Relaxed structures: SrAuO2

In SrAuO2, every Sr atom was replaced by Ca or Ba. Each began in the structure of SrAuO2, and the atoms and the lattice relaxed within its symmetry.

SrAuO2 (C2/m), relaxed in r2SCAN (our DFT code):
{"group": "C2/m", "cell": {"a": 7.088, "b": 9.854, "c": 3.624, "beta": 90.07}, "sites": [["Au", "2c", 0, 0, 0.5], ["Au", "2d", 0, 0.5, 0.5], ["O", "4h", 0, 0.2058, 0.5], ["O", "4i", 0.2493, 0.5, 0.7726], ["Sr", "4e", 0.25, 0.25, 0]]}

SrAuO2 (C2/m), relaxed in rVV10 (VASP):
{"group": "C2/m", "cell": {"a": 7.179, "b": 9.963, "c": 3.657, "beta": 90.01}, "sites": [["Au", "2c", 0, 0, 0.5], ["Au", "2d", 0, 0.5, 0.5], ["O", "4h", 0, 0.2085, 0.5], ["O", "4i", 0.2482, 0.5, 0.7835], ["Sr", "4e", 0.25, 0.25, 0]]}

SrAuO2 (C2/m), relaxed in r2SCAN+D3(BJ)-ATM (our DFT code):
{"group": "C2/m", "cell": {"a": 7.073, "b": 9.824, "c": 3.607, "beta": 90.07}, "sites": [["Au", "2c", 0, 0, 0.5], ["Au", "2d", 0, 0.5, 0.5], ["O", "4h", 0, 0.2062, 0.5], ["O", "4i", 0.2493, 0.5, 0.7745], ["Sr", "4e", 0.25, 0.25, 0]]}

CaAuO2 (C2/m), relaxed in r2SCAN (our DFT code):
{"group": "C2/m", "cell": {"a": 6.838, "b": 9.551, "c": 3.443, "beta": 90.17}, "sites": [["Au", "2c", 0, 0, 0.5], ["Au", "2d", 0, 0.5, 0.5], ["Ca", "4e", 0.25, 0.25, 0], ["O", "4h", 0, 0.213, 0.5], ["O", "4i", 0.2498, 0, 0.1846]]}

CaAuO2 (C2/m), relaxed in rVV10 (VASP):
{"group": "C2/m", "cell": {"a": 6.924, "b": 9.649, "c": 3.479, "beta": 90.0}, "sites": [["Au", "2c", 0, 0, 0.5], ["Au", "2d", 0, 0.5, 0.5], ["Ca", "4e", 0.25, 0.25, 0], ["O", "4h", 0, 0.2163, 0.5], ["O", "4i", 0.2489, 0.5, 0.1739]]}

CaAuO2 (C2/m), relaxed in r2SCAN+D3(BJ)-ATM (our DFT code):
{"group": "C2/m", "cell": {"a": 6.82, "b": 9.52, "c": 3.428, "beta": 90.16}, "sites": [["Au", "2c", 0, 0, 0.5], ["Au", "2d", 0, 0.5, 0.5], ["Ca", "4e", 0.25, 0.25, 0], ["O", "4h", 0, 0.2135, 0.5], ["O", "4i", 0.2497, 0, 0.1823]]}

BaAuO2 (C2/m), relaxed in r2SCAN (our DFT code):
{"group": "C2/m", "cell": {"a": 7.335, "b": 10.178, "c": 3.868, "beta": 90.2}, "sites": [["Au", "2c", 0, 0, 0.5], ["Au", "2d", 0, 0.5, 0.5], ["Ba", "4e", 0.25, 0.25, 0], ["O", "4h", 0, 0.1983, 0.5], ["O", "4i", 0.248, 0.5, 0.2737]]}

BaAuO2 (C2/m), relaxed in PBEsol (our DFT code):
{"group": "C2/m", "cell": {"a": 7.27, "b": 10.092, "c": 3.836, "beta": 90.19}, "sites": [["Au", "2c", 0, 0, 0.5], ["Au", "2d", 0, 0.5, 0.5], ["Ba", "4e", 0.25, 0.25, 0], ["O", "4h", 0, 0.1993, 0.5], ["O", "4i", 0.2474, 0.5, 0.2691]]}

BaAuO2 (C2/m), relaxed in rVV10 (VASP):
{"group": "C2/m", "cell": {"a": 7.426, "b": 10.277, "c": 3.885, "beta": 90.22}, "sites": [["Au", "2c", 0, 0, 0.5], ["Au", "2d", 0, 0.5, 0.5], ["Ba", "4e", 0.25, 0.25, 0], ["O", "4h", 0, 0.2009, 0.5], ["O", "4i", 0.247, 0.5, 0.2609]]}

BaAuO2 (C2/m), relaxed in r2SCAN+D3(BJ)-ATM (our DFT code):
{"group": "C2/m", "cell": {"a": 7.321, "b": 10.147, "c": 3.85, "beta": 90.18}, "sites": [["Au", "2c", 0, 0, 0.5], ["Au", "2d", 0, 0.5, 0.5], ["Ba", "4e", 0.25, 0.25, 0], ["O", "4h", 0, 0.1987, 0.5], ["O", "4i", 0.2481, 0.5, 0.2722]]}

CaAuO2 (C2/m), held on the lattice of SrAuO2, relaxed in r2SCAN (our DFT code):
{"group": "C2/m", "cell": {"a": 7.089, "b": 9.853, "c": 3.624, "beta": 90.06}, "sites": [["Au", "2c", 0, 0, 0.5], ["Au", "2d", 0, 0.5, 0.5], ["Ca", "4e", 0.25, 0.25, 0], ["O", "4h", 0, 0.2082, 0.5], ["O", "4i", 0.2495, 0.5, 0.7838]]}

CaAuO2 (C2/m), held on the lattice of SrAuO2, relaxed in PBEsol (our DFT code):
{"group": "C2/m", "cell": {"a": 7.046, "b": 9.781, "c": 3.599, "beta": 90.07}, "sites": [["Au", "2c", 0, 0, 0.5], ["Au", "2d", 0, 0.5, 0.5], ["Ca", "4e", 0.25, 0.25, 0], ["O", "4h", 0, 0.2091, 0.5], ["O", "4i", 0.2489, 0.5, 0.7853]]}

CaAuO2 (C2/m), held on the lattice of SrAuO2, relaxed in rVV10 (VASP):
{"group": "C2/m", "cell": {"a": 7.179, "b": 9.963, "c": 3.657, "beta": 90.0}, "sites": [["Au", "2c", 0, 0, 0.5], ["Au", "2d", 0, 0.5, 0.5], ["Ca", "4e", 0.25, 0.25, 0], ["O", "4h", 0, 0.2113, 0.5], ["O", "4i", 0.2485, 0.5, 0.7957]]}

CaAuO2 (C2/m), held on the lattice of SrAuO2, relaxed in r2SCAN+D3(BJ)-ATM (our DFT code):
{"group": "C2/m", "cell": {"a": 7.073, "b": 9.824, "c": 3.607, "beta": 90.07}, "sites": [["Au", "2c", 0, 0, 0.5], ["Au", "2d", 0, 0.5, 0.5], ["Ca", "4e", 0.25, 0.25, 0], ["O", "4h", 0, 0.2086, 0.5], ["O", "4i", 0.2496, 0.5, 0.7861]]}
